Relaxed structures: SnBi

Films of SnBi with (001) faces were cut to different thicknesses. Each has the bulk's composition, and bare surfaces. The in-plane lattice was held at the bulk's, and all atoms relaxed.

SnBi (Cmce), relaxed in PBEsol:
{"group": "Cmce", "cell": {"a": 11.078, "b": 6.383, "c": 6.483}, "sites": [["Bi", "8d", 0.2066, 0, 0], ["Sn", "8f", 0, 0.1648, 0.6735]]}

The (001) surface of SnBi (Cmce), 6.5 Å film, relaxed in PBEsol:
8
Lattice="6.393 0.0003 0 -3.1867 5.5305 0 0 0 18.4899" pbc="T T F"
Sn -0.959 1.664 7.051
Bi 2.099 1.16 7.757
Bi 1.15 4.296 7.757
Sn -2.271 3.941 8.514
Sn -0.677 1.175 9.976
Bi 2.743 1.531 10.732
Bi 0.506 3.926 10.732
Sn -2.552 4.429 11.439

The (001) surface of SnBi (Cmce), 9.7 Å film, relaxed in PBEsol:
12
Lattice="6.393 0.0003 0 -3.1867 5.5305 0 0 0 21.7309" pbc="T T F"
Sn -0.854 1.482 7.04
Bi 2.136 1.069 7.728
Bi 1.21 4.219 7.728
Sn -2.178 3.78 8.54
Sn -0.633 1.098 10.057
Bi 2.738 1.578 10.865
Bi 0.469 3.953 10.865
Sn -2.554 4.432 11.674
Sn -1.009 1.75 13.191
Bi 1.996 1.311 14.003
Bi 1.071 4.461 14.003
Sn -2.333 4.049 14.691

The (001) surface of SnBi (Cmce), 13.0 Å film, relaxed in PBEsol:
16
Lattice="6.393 0.0003 0 -3.1867 5.5305 0 0 0 24.9719" pbc="T T F"
Sn -0.939 1.63 6.923
Bi 2.035 1.115 7.759
Bi 1.221 4.33 7.759
Sn -2.176 3.776 8.717
Sn -0.6 1.041 9.865
Bi 2.756 1.661 10.811
Bi 0.387 3.98 10.811
Sn -2.644 4.589 11.888
Sn -1.051 1.824 13.084
Bi 1.98 1.214 14.161
Bi 1.163 4.427 14.161
Sn -2.193 3.806 15.107
Sn -0.582 1.011 16.255
Bi 2.814 1.565 17.213
Bi 0.441 3.881 17.213
Sn -2.533 4.396 18.049
